Computed properties of Ca2Cu (I4/mmm)

Ca2Cu was built from Ca2Rh (I4/mmm) by replacing Rh by Cu.

Method
Our DFT code relaxed the cell in r2SCAN, with our DFT code's soft PAW datasets, plane waves to 500 eV, Gaussian smearing of 0.1 eV. A copy was also relaxed with PBEsol (our DFT code).

Computing times, on virtual CPUs of a shared AMD EPYC server
Method | k-points | One run
r2SCAN (our DFT code) | 11×11×11 | 42 s on 1 CPU
PBEsol (our DFT code) | 11×11×11 | 23 s on 1 CPU
SCAN (VASP) | 11×11×11 | not given
TM (VASP) | 11×11×11 | not given
HSE06 (our DFT code) | 9×9×9 | 33 s on 6 CPUs
HISS (our DFT code) | 9×9×9 | 34 s on 6 CPUs
One run is the wall time to compute the 3-atom cell from scratch, at fixed geometry with those k-points, plus any analysis of its bands, orbitals and charges, which differs between methods.

The plasma energy is the unscreened one, from the bands' slopes on the Fermi surface, which was sampled on a fine grid of its own, and not on the k-mesh. It is not the plasmon's energy, which is shifted by transitions between bands. Among metals that have been measured, Drude fits to optical data mostly come within 10% of such values for simple and noble metals. They are up to about 40% lower for transition metals and their compounds, and lower still for strongly correlated ones. The mean over directions is a root mean square. The resistivity is only the part that phonons cause in a perfect, ordered crystal, by the Boltzmann equation with harmonic phonons and no thermal expansion. In tests, half of 74 compounds measured 1.1 to 2 times r2SCAN's value, or 1.2 to 2.1 times PBEsol's, in part from their defects. A quarter measured more, carbides often several times as much, and a few about a third less than was computed. The mean over directions is the inverse of the mean conductivity, and is near a polycrystal's value.

Structure
{"space_group": "I4/mmm (No. 139)", "abc_angstrom": [3.602, 3.602, 13.153], "angles": [90, 90, 90], "sites": [["Ca", "4e", 0, 0, 0.3699], ["Cu", "2a", 0, 0, 0]]}

Stability
At 0 K, r2SCAN finds no imaginary vibration in a supercell of 192 atoms.

Properties
Method | Formation energy (eV/atom) | Volume per atom (Å³) | Resistivity from phonons at 300 K (mean over directions), in μΩ cm | Drude plasma energy (mean over directions), in eV
r2SCAN | −0.007 | 28.45 | 14.7 | 4.85
PBEsol | −0.012 | 27.23 | 13.9 | 4.73

It has no band gap in r2SCAN. It has none in HSE06 or HISS either.